Relaxed structures: CuInO2

A uniaxial stress strained CuInO2 along [0001]. Positive strain is tensile. The atoms and the rest of the lattice relaxed, so that the only stress is the imposed one.

CuInO2 (P63/mmc), +1% uniaxial strain along [0001], relaxed in PBEsol (VASP):
{"group": "P6_3/mmc", "cell": {"a": 3.297, "c": 11.653}, "sites": [["Cu", "2c", "1/3", "2/3", 0.25], ["In", "2a", 0, 0, 0], ["O", "4f", "1/3", "2/3", 0.0926]]}

CuInO2 (P63/mmc), +2% uniaxial strain along [0001], relaxed in PBEsol (VASP):
{"group": "P6_3/mmc", "cell": {"a": 3.284, "c": 11.768}, "sites": [["Cu", "2c", "1/3", "2/3", 0.25], ["In", "2a", 0, 0, 0], ["O", "4f", "1/3", "2/3", 0.0933]]}

CuInO2 (P63/mmc), +3% uniaxial strain along [0001], relaxed in PBEsol (VASP):
{"group": "P6_3/mmc", "cell": {"a": 3.271, "c": 11.883}, "sites": [["Cu", "2c", "1/3", "2/3", 0.25], ["In", "2a", 0, 0, 0], ["O", "4f", "1/3", "2/3", 0.0939]]}

CuInO2 (P63/mmc), +3% uniaxial strain along [0001], other dimensions held, relaxed in PBEsol (VASP):
{"group": "P6_3/mmc", "cell": {"a": 3.31, "c": 11.883}, "sites": [["Cu", "2c", "1/3", "2/3", 0.25], ["In", "2a", 0, 0, 0], ["O", "4f", "1/3", "2/3", 0.0932]]}
